Relaxed structures: V2SeS

A uniaxial stress strained V2SeS along [010]. Positive strain is tensile. Indices refer to the conventional cell of the ordered crystal (C2/m). The atoms and the rest of the lattice relaxed, so that the only stress is the imposed one.

V2SeS (C2/m), -0.75% uniaxial strain along [010], relaxed in PBEsol (VASP):
{"group": "C2/m", "cell": {"a": 13.508, "b": 3.187, "c": 5.707, "beta": 114.53}, "sites": [["S", "4i", 0.1181, 0.5, 0.9446], ["Se", "4i", 0.1356, 0, 0.4659], ["V", "2a", 0, 0, 0], ["V", "2d", 0, 0.5, 0.5], ["V", "4i", 0.2447, 0, 0.1898]]}

V2SeS (C2/m), -1.5% uniaxial strain along [010], relaxed in PBEsol (VASP):
{"group": "C2/m", "cell": {"a": 13.54, "b": 3.163, "c": 5.715, "beta": 114.53}, "sites": [["S", "4i", 0.1182, 0.5, 0.9439], ["Se", "4i", 0.1355, 0, 0.4648], ["V", "2a", 0, 0, 0], ["V", "2d", 0, 0.5, 0.5], ["V", "4i", 0.2449, 0, 0.1908]]}

V2SeS (C2/m), -2.25% uniaxial strain along [010], relaxed in PBEsol (VASP):
{"group": "C2/m", "cell": {"a": 13.57, "b": 3.139, "c": 5.725, "beta": 114.53}, "sites": [["S", "4i", 0.1184, 0.5, 0.9432], ["Se", "4i", 0.1355, 0, 0.4636], ["V", "2a", 0, 0, 0], ["V", "2d", 0, 0.5, 0.5], ["V", "4i", 0.2451, 0, 0.1919]]}

V2SeS (C2/m), -2.25% uniaxial strain along [010], other dimensions held, relaxed in PBEsol (VASP):
{"group": "C2/m", "cell": {"a": 13.477, "b": 3.139, "c": 5.699, "beta": 114.53}, "sites": [["S", "4i", 0.1183, 0.5, 0.9434], ["Se", "4i", 0.1356, 0, 0.464], ["V", "2a", 0, 0, 0], ["V", "2d", 0, 0.5, 0.5], ["V", "4i", 0.245, 0, 0.1922]]}
